Relaxed structures: V2GaC

Biaxial strain was applied to V2GaC in the (0001) plane. Positive strain is tensile. The atoms and the rest of the lattice relaxed, so that the only stress is the imposed one.

V2GaC (P63/mmc), relaxed in optB86b-vdW (VASP):
{"group": "P6_3/mmc", "cell": {"a": 2.925, "c": 12.763}, "sites": [["C", "2a", 0, 0, 0], ["Ga", "2c", "1/3", "2/3", 0.25], ["V", "4f", "1/3", "2/3", 0.5861]]}

V2GaC (P63/mmc), -1.5% biaxial strain in the (0001) plane, relaxed in r2SCAN (our DFT code):
{"group": "P6_3/mmc", "cell": {"a": 2.874, "c": 12.934}, "sites": [["C", "2a", 0, 0, 0], ["Ga", "2c", "1/3", "2/3", 0.25], ["V", "4f", "1/3", "2/3", 0.5863]]}

V2GaC (P63/mmc), -1.5% biaxial strain in the (0001) plane, relaxed in PBEsol (our DFT code):
{"group": "P6_3/mmc", "cell": {"a": 2.857, "c": 12.873}, "sites": [["C", "2a", 0, 0, 0], ["Ga", "2c", "1/3", "2/3", 0.25], ["V", "4f", "1/3", "2/3", 0.5862]]}

V2GaC (P63/mmc), -1.5% biaxial strain in the (0001) plane, relaxed in optB86b-vdW (VASP):
{"group": "P6_3/mmc", "cell": {"a": 2.881, "c": 12.915}, "sites": [["C", "2a", 0, 0, 0], ["Ga", "2c", "1/3", "2/3", 0.25], ["V", "4f", "1/3", "2/3", 0.5867]]}

V2GaC (P63/mmc), -1.5% biaxial strain in the (0001) plane, relaxed in r2SCAN+SOC (our DFT code):
{"group": "P6_3/mmc", "cell": {"a": 2.874, "c": 12.933}, "sites": [["C", "2a", 0, 0, 0], ["Ga", "2c", "1/3", "2/3", 0.25], ["V", "4f", "1/3", "2/3", 0.5863]]}

V2GaC (P63/mmc), -1.5% biaxial strain in the (0001) plane, relaxed in MS-PBEl (VASP):
{"group": "P6_3/mmc", "cell": {"a": 2.873, "c": 12.987}, "sites": [["C", "2a", 0, 0, 0], ["Ga", "2c", "1/3", "2/3", 0.25], ["V", "4f", "1/3", "2/3", 0.5872]]}

V2GaC (P63/mmc), -1.5% biaxial strain in the (0001) plane, relaxed in HSE06 (our DFT code):
{"group": "P6_3/mmc", "cell": {"a": 2.857, "c": 12.859}, "sites": [["C", "2a", 0, 0, 0], ["Ga", "2c", "1/3", "2/3", 0.25], ["V", "4f", "1/3", "2/3", 0.5857]]}

V2GaC (P63/mmc), +1.5% biaxial strain in the (0001) plane, relaxed in r2SCAN (our DFT code):
{"group": "P6_3/mmc", "cell": {"a": 2.961, "c": 12.638}, "sites": [["C", "2a", 0, 0, 0], ["Ga", "2c", "1/3", "2/3", 0.25], ["V", "4f", "1/3", "2/3", 0.5853]]}

V2GaC (P63/mmc), +1.5% biaxial strain in the (0001) plane, relaxed in PBEsol (our DFT code):
{"group": "P6_3/mmc", "cell": {"a": 2.944, "c": 12.577}, "sites": [["C", "2a", 0, 0, 0], ["Ga", "2c", "1/3", "2/3", 0.25], ["V", "4f", "1/3", "2/3", 0.5853]]}

V2GaC (P63/mmc), +1.5% biaxial strain in the (0001) plane, relaxed in optB86b-vdW (VASP):
{"group": "P6_3/mmc", "cell": {"a": 2.968, "c": 12.614}, "sites": [["C", "2a", 0, 0, 0], ["Ga", "2c", "1/3", "2/3", 0.25], ["V", "4f", "1/3", "2/3", 0.5857]]}

V2GaC (P63/mmc), +1.5% biaxial strain in the (0001) plane, relaxed in r2SCAN+SOC (our DFT code):
{"group": "P6_3/mmc", "cell": {"a": 2.961, "c": 12.637}, "sites": [["C", "2a", 0, 0, 0], ["Ga", "2c", "1/3", "2/3", 0.25], ["V", "4f", "1/3", "2/3", 0.5853]]}

V2GaC (P63/mmc), +1.5% biaxial strain in the (0001) plane, relaxed in MS-PBEl (VASP):
{"group": "P6_3/mmc", "cell": {"a": 2.96, "c": 12.655}, "sites": [["C", "2a", 0, 0, 0], ["Ga", "2c", "1/3", "2/3", 0.25], ["V", "4f", "1/3", "2/3", 0.5864]]}

V2GaC (P63/mmc), +1.5% biaxial strain in the (0001) plane, relaxed in HSE06 (our DFT code):
{"group": "P6_3/mmc", "cell": {"a": 2.944, "c": 12.584}, "sites": [["C", "2a", 0, 0, 0], ["Ga", "2c", "1/3", "2/3", 0.25], ["V", "4f", "1/3", "2/3", 0.5846]]}

V2GaC (P63/mmc), +3% biaxial strain in the (0001) plane, relaxed in r2SCAN (our DFT code):
{"group": "P6_3/mmc", "cell": {"a": 3.005, "c": 12.487}, "sites": [["C", "2a", 0, 0, 0], ["Ga", "2c", "1/3", "2/3", 0.25], ["V", "4f", "1/3", "2/3", 0.5849]]}

V2GaC (P63/mmc), +3% biaxial strain in the (0001) plane, relaxed in PBEsol (our DFT code):
{"group": "P6_3/mmc", "cell": {"a": 2.988, "c": 12.43}, "sites": [["C", "2a", 0, 0, 0], ["Ga", "2c", "1/3", "2/3", 0.25], ["V", "4f", "1/3", "2/3", 0.5849]]}

V2GaC (P63/mmc), +3% biaxial strain in the (0001) plane, relaxed in optB86b-vdW (VASP):
{"group": "P6_3/mmc", "cell": {"a": 3.012, "c": 12.463}, "sites": [["C", "2a", 0, 0, 0], ["Ga", "2c", "1/3", "2/3", 0.25], ["V", "4f", "1/3", "2/3", 0.5853]]}

V2GaC (P63/mmc), +3% biaxial strain in the (0001) plane, relaxed in r2SCAN+SOC (our DFT code):
{"group": "P6_3/mmc", "cell": {"a": 3.005, "c": 12.486}, "sites": [["C", "2a", 0, 0, 0], ["Ga", "2c", "1/3", "2/3", 0.25], ["V", "4f", "1/3", "2/3", 0.5849]]}

V2GaC (P63/mmc), +3% biaxial strain in the (0001) plane, relaxed in MS-PBEl (VASP):
{"group": "P6_3/mmc", "cell": {"a": 3.004, "c": 12.527}, "sites": [["C", "2a", 0, 0, 0], ["Ga", "2c", "1/3", "2/3", 0.25], ["V", "4f", "1/3", "2/3", 0.5856]]}

V2GaC (P63/mmc), +3% biaxial strain in the (0001) plane, relaxed in HSE06 (our DFT code):
{"group": "P6_3/mmc", "cell": {"a": 2.988, "c": 12.383}, "sites": [["C", "2a", 0, 0, 0], ["Ga", "2c", "1/3", "2/3", 0.25], ["V", "4f", "1/3", "2/3", 0.5838]]}

V2GaC (P63/mmc), +3% biaxial strain in the (0001) plane, other dimensions held, relaxed in r2SCAN (our DFT code):
{"group": "P6_3/mmc", "cell": {"a": 3.005, "c": 12.786}, "sites": [["C", "2a", 0, 0, 0], ["Ga", "2c", "1/3", "2/3", 0.25], ["V", "4f", "1/3", "2/3", 0.584]]}

V2GaC (P63/mmc), +3% biaxial strain in the (0001) plane, other dimensions held, relaxed in PBEsol (our DFT code):
{"group": "P6_3/mmc", "cell": {"a": 2.988, "c": 12.723}, "sites": [["C", "2a", 0, 0, 0], ["Ga", "2c", "1/3", "2/3", 0.25], ["V", "4f", "1/3", "2/3", 0.584]]}

V2GaC (P63/mmc), +3% biaxial strain in the (0001) plane, other dimensions held, relaxed in optB86b-vdW (VASP):
{"group": "P6_3/mmc", "cell": {"a": 3.012, "c": 12.763}, "sites": [["C", "2a", 0, 0, 0], ["Ga", "2c", "1/3", "2/3", 0.25], ["V", "4f", "1/3", "2/3", 0.5844]]}

V2GaC (P63/mmc), +3% biaxial strain in the (0001) plane, other dimensions held, relaxed in r2SCAN+SOC (our DFT code):
{"group": "P6_3/mmc", "cell": {"a": 3.005, "c": 12.785}, "sites": [["C", "2a", 0, 0, 0], ["Ga", "2c", "1/3", "2/3", 0.25], ["V", "4f", "1/3", "2/3", 0.584]]}

V2GaC (P63/mmc), +3% biaxial strain in the (0001) plane, other dimensions held, relaxed in MS-PBEl (VASP):
{"group": "P6_3/mmc", "cell": {"a": 3.004, "c": 12.836}, "sites": [["C", "2a", 0, 0, 0], ["Ga", "2c", "1/3", "2/3", 0.25], ["V", "4f", "1/3", "2/3", 0.5843]]}

V2GaC (P63/mmc), +3% biaxial strain in the (0001) plane, other dimensions held, relaxed in HSE06 (our DFT code):
{"group": "P6_3/mmc", "cell": {"a": 2.988, "c": 12.719}, "sites": [["C", "2a", 0, 0, 0], ["Ga", "2c", "1/3", "2/3", 0.25], ["V", "4f", "1/3", "2/3", 0.583]]}
